Relaxed structures: Sc3Cu2Ga9

The amount of Y in Sc3Cu2Ga9 was varied, by putting it in place of one Sc atom (next to 12 Ga) in cells of 42 and 28 atoms. In each cell the atoms and the lattice relaxed.

Sc3Cu2Ga9 (Immm), relaxed in HISS:
{"group": "Immm", "cell": {"a": 4.033, "b": 9.676, "c": 11.768}, "sites": [["Cu", "4h", 0, 0.204, 0.5], ["Ga", "2d", 0, 0.5, 0], ["Ga", "8l", 0, 0.2836, 0.1355], ["Ga", "8l", 0, 0.3738, 0.3442], ["Sc", "2a", 0, 0, 0], ["Sc", "4i", 0, 0, 0.3126]]}

Sc3Cu2Ga9 (Immm), relaxed in HSE06:
{"group": "Immm", "cell": {"a": 4.042, "b": 9.787, "c": 11.789}, "sites": [["Cu", "4h", 0, 0.2039, 0.5], ["Ga", "2d", 0, 0.5, 0], ["Ga", "8l", 0, 0.2838, 0.1355], ["Ga", "8l", 0, 0.3744, 0.3447], ["Sc", "2a", 0, 0, 0], ["Sc", "4i", 0, 0, 0.3136]]}

Y substituting for Sc (next to 12 Ga) in Sc3Cu2Ga9 (Immm), 11.1% Y, relaxed in r2SCAN:
{"group": "Immm", "cell": {"a": 9.76, "b": 11.809, "c": 12.061}, "sites": [["Cu", "4f", 0.2087, 0.5, 0], ["Cu", "8m", 0.2113, 0.5, 0.3341], ["Ga", "2b", 0, 0.5, 0.5], ["Ga", "4j", 0, 0.5, 0.1677], ["Ga", "8n", 0.1252, 0.1577, 0.5], ["Ga", "8n", 0.2168, 0.3652, 0.5], ["Ga", "16o", 0.1262, 0.161, 0.1686], ["Ga", "16o", 0.217, 0.3677, 0.1664], ["Sc", "4g", 0, 0.3183, 0], ["Sc", "4i", 0, 0, 0.3327], ["Sc", "8l", 0, 0.3182, 0.334], ["Y", "2a", 0, 0, 0]]}

Y substituting for Sc (next to 12 Ga) in Sc3Cu2Ga9 (Immm), 11.1% Y, relaxed in PBEsol:
{"group": "Immm", "cell": {"a": 9.764, "b": 11.704, "c": 11.956}, "sites": [["Cu", "4f", 0.2063, 0.5, 0], ["Cu", "8m", 0.2092, 0.5, 0.3341], ["Ga", "2b", 0, 0.5, 0.5], ["Ga", "4j", 0, 0.5, 0.1678], ["Ga", "8n", 0.1248, 0.1563, 0.5], ["Ga", "8n", 0.2165, 0.3642, 0.5], ["Ga", "16o", 0.1257, 0.1596, 0.1687], ["Ga", "16o", 0.2162, 0.3667, 0.1664], ["Sc", "4g", 0, 0.3173, 0], ["Sc", "4i", 0, 0, 0.3327], ["Sc", "8l", 0, 0.3173, 0.3341], ["Y", "2a", 0, 0, 0]]}

Y substituting for Sc (next to 12 Ga) in Sc3Cu2Ga9 (Immm), 11.1% Y, relaxed in HISS:
{"group": "Immm", "cell": {"a": 9.644, "b": 11.858, "c": 12.153}, "sites": [["Cu", "4f", 0.2036, 0.5, 0], ["Cu", "8m", 0.2068, 0.5, 0.334], ["Ga", "2b", 0, 0.5, 0.5], ["Ga", "4j", 0, 0.5, 0.1679], ["Ga", "8n", 0.1265, 0.1556, 0.5], ["Ga", "8n", 0.2163, 0.3633, 0.5], ["Ga", "16o", 0.1274, 0.1591, 0.1684], ["Ga", "16o", 0.2164, 0.3658, 0.1664], ["Sc", "4g", 0, 0.3138, 0], ["Sc", "4i", 0, 0, 0.3325], ["Sc", "8l", 0, 0.3137, 0.334], ["Y", "2a", 0, 0, 0]]}

Y substituting for Sc (next to 12 Ga) in Sc3Cu2Ga9 (Immm), 11.1% Y, relaxed in HSE06:
{"group": "Immm", "cell": {"a": 9.755, "b": 11.893, "c": 12.167}, "sites": [["Cu", "4f", 0.2045, 0.5, 0], ["Cu", "8m", 0.2077, 0.5, 0.3341], ["Ga", "2b", 0, 0.5, 0.5], ["Ga", "4j", 0, 0.5, 0.1679], ["Ga", "8n", 0.1259, 0.1557, 0.5], ["Ga", "8n", 0.2163, 0.3635, 0.5], ["Ga", "16o", 0.1267, 0.1591, 0.1685], ["Ga", "16o", 0.2162, 0.3659, 0.1664], ["Sc", "4g", 0, 0.3153, 0], ["Sc", "4i", 0, 0, 0.3326], ["Sc", "8l", 0, 0.3153, 0.334], ["Y", "2a", 0, 0, 0]]}

Y substituting for Sc (next to 12 Ga) in Sc3Cu2Ga9 (Immm), 16.7% Y, relaxed in r2SCAN:
{"group": "C2/m", "cell": {"a": 10.585, "b": 11.826, "c": 8.044, "beta": 112.28}, "sites": [["Cu", "4i", 0.2117, 0.5, 0.0997], ["Cu", "4i", 0.216, 0.5, 0.6146], ["Ga", "4i", 0.0158, 0.5, 0.7609], ["Ga", "8j", 0.1252, 0.1625, 0.3209], ["Ga", "8j", 0.1262, 0.1601, 0.8047], ["Ga", "8j", 0.2097, 0.3736, 0.3559], ["Ga", "8j", 0.2248, 0.361, 0.8619], ["Sc", "2c", 0, 0, 0.5], ["Sc", "4g", 0, 0.3176, 0], ["Sc", "4h", 0, 0.3221, 0.5], ["Y", "2a", 0, 0, 0]]}

Y substituting for Sc (next to 12 Ga) in Sc3Cu2Ga9 (Immm), 16.7% Y, relaxed in PBEsol:
{"group": "C2/m", "cell": {"a": 10.551, "b": 11.733, "c": 7.986, "beta": 112.18}, "sites": [["Cu", "4i", 0.2097, 0.5, 0.0986], ["Cu", "4i", 0.2137, 0.5, 0.6136], ["Ga", "4i", 0.0158, 0.5, 0.7609], ["Ga", "8j", 0.1254, 0.1615, 0.3216], ["Ga", "8j", 0.1255, 0.1589, 0.8037], ["Ga", "8j", 0.2086, 0.3729, 0.355], ["Ga", "8j", 0.225, 0.3602, 0.8622], ["Sc", "2c", 0, 0, 0.5], ["Sc", "4g", 0, 0.3164, 0], ["Sc", "4h", 0, 0.3213, 0.5], ["Y", "2a", 0, 0, 0]]}

Y substituting for Sc (next to 12 Ga) in Sc3Cu2Ga9 (Immm), 16.7% Y, relaxed in HISS:
{"group": "C2/m", "cell": {"a": 10.511, "b": 11.877, "c": 8.083, "beta": 112.53}, "sites": [["Cu", "4i", 0.2085, 0.5, 0.1006], ["Cu", "4i", 0.2118, 0.5, 0.6101], ["Ga", "4i", 0.0086, 0.5, 0.7558], ["Ga", "8j", 0.1258, 0.1605, 0.3186], ["Ga", "8j", 0.1272, 0.1592, 0.8075], ["Ga", "8j", 0.2124, 0.3693, 0.3573], ["Ga", "8j", 0.2211, 0.3621, 0.8603], ["Sc", "2c", 0, 0, 0.5], ["Sc", "4g", 0, 0.3151, 0], ["Sc", "4h", 0, 0.318, 0.5], ["Y", "2a", 0, 0, 0]]}

Y substituting for Sc (next to 12 Ga) in Sc3Cu2Ga9 (Immm), 16.7% Y, relaxed in HSE06:
{"group": "C2/m", "cell": {"a": 10.615, "b": 11.902, "c": 8.099, "beta": 112.34}, "sites": [["Cu", "4i", 0.209, 0.5, 0.0999], ["Cu", "4i", 0.2125, 0.5, 0.6114], ["Ga", "4i", 0.0115, 0.5, 0.7578], ["Ga", "8j", 0.1254, 0.1605, 0.3197], ["Ga", "8j", 0.1264, 0.1589, 0.806], ["Ga", "8j", 0.2107, 0.3704, 0.3563], ["Ga", "8j", 0.2227, 0.3612, 0.8611], ["Sc", "2c", 0, 0, 0.5], ["Sc", "4g", 0, 0.3158, 0], ["Sc", "4h", 0, 0.3193, 0.5], ["Y", "2a", 0, 0, 0]]}
